Tetragonal Y4CSn2 from first principles

The starting structure is a calculated one from the Open Quantum Materials Database.

We optimised the atoms and lattice with plane-wave r2SCAN in our DFT code, keeping the symmetry. For comparison we relaxed it with PBEsol (our DFT code) and the machine-learned potential SevenNet-l3i5.

Computing times, on virtual CPUs of a shared AMD EPYC server
Method | k-points | One run
r2SCAN (our DFT code) | 8×8×8 | 72 s on 1 CPU
r2SCAN (VASP) | 8×8×8 | not given
PBEsol (our DFT code) | 8×8×8 | 44 s on 1 CPU
SCAN+rVV10 (VASP) | 8×8×8 | not given
LAK (VASP) | 8×8×8 | not given
HSE06 (our DFT code) | 8×8×8 | 33 s on 12 CPUs
SevenNet-l3i5 | n/a | under 1 s on 1 CPU
One run is the wall time to compute the 7-atom cell from scratch, at fixed geometry with those k-points, plus any analysis of its bands, orbitals and charges, which differs between methods.

The formation energy's elemental references include diamond-cubic C.

The crystal is tetragonal (I4/mmm). Its primitive cell in fractional coordinates:
a, b, c = 4.791, 4.791, 8.657 Å; α, β, γ = 106.06°, 73.94°, 90°
C 0 0 0
Y 0.5 0 0
Y 0 0.5 0
Y 0.16 0.84 0.6799
Y 0.84 0.16 0.3201
Sn 0.3595 0.6405 0.2809
Sn 0.6405 0.3595 0.7191

Property | r2SCAN | PBEsol | SevenNet-l3i5
Formation energy (eV/atom) | −0.873 | −0.755 | −0.692
Volume per atom (Å³) | 26.13 | 25.26 | 26.36
Bulk modulus (GPa) | n/a | 73 | 65
Shear modulus (GPa) | n/a | 43 | 24
Debye temperature from elasticity (K) | n/a | 310 | 236
Highest TO phonon at Γ (cm⁻¹) | n/a | 480 | 421

It has no band gap in r2SCAN. It has none in HSE06 either.

At 0 K, PBEsol finds no imaginary vibration at the zone centre, though SevenNet-l3i5 finds it unstable, with imaginary vibration in a supercell of 56 atoms (down to 121i cm⁻¹).